Tetragonal AgInPtSn from first principles

AgInPtSn was modelled from AgInPdSn (I-4m2; itself made from AgIn3 by substitution) by replacing Pd by Pt.

Our DFT code relaxed the cell in r2SCAN, with our DFT code's soft PAW datasets, plane waves to 500 eV, Gaussian smearing of 0.1 eV. A copy was also relaxed with PBEsol (our DFT code).

Computing times, on virtual CPUs of a shared Intel Xeon (Granite Rapids) server
Method | k-points | One run
r2SCAN (our DFT code) | 11×11×11 | 3.4 min on 1 CPU
r2SCAN (GPAW) | 11×11×11 | not given
PBEsol (our DFT code) | 11×11×11 | 1.9 min on 1 CPU
TPSS (VASP) | 11×11×11 | not given
One run is the wall time to compute the 4-atom cell from scratch, at fixed geometry with those k-points, plus any analysis of its bands, orbitals and charges, which differs between methods.

A machine-learned potential finds that this structure, once disturbed, distorts and gains at least 108 meV per atom. The density of states is a broadened average over interpolated bands, and can be 20% or more from the value at the Fermi level itself. The Fermi velocity is from interpolated bands, which at times puts it 10 to 20% too low.

The crystal is tetragonal (I-4m2). Its primitive cell in JSON:
{"lattice_angstrom": [[-2.247, 2.247, 3.8315], [2.247, -2.247, 3.8315], [2.247, 2.247, -3.8315]], "species": ["Pt", "Ag", "In", "Sn"], "fractional": [[0.5, 0.5, 0.0], [0.0, 0.0, 0.0], [0.25, 0.75, 0.5], [0.75, 0.25, 0.5]]}

At 0 K, PBEsol finds no imaginary vibration at the zone centre.

Property | r2SCAN | PBEsol
Formation energy (eV/atom) | −0.088 | −0.123
Volume per atom (Å³) | 19.35 | 18.95
Density of states at E_F (states/eV per atom) | 0.42 | 0.45
Highest phonon at Γ (cm⁻¹) | n/a | 130
Mean Fermi velocity (10⁵ m/s) | 6.9 | 6.8

It has no band gap in r2SCAN. The machine-learned potential MACE-MPA-0 has no result, as it relaxes the parent to another structure.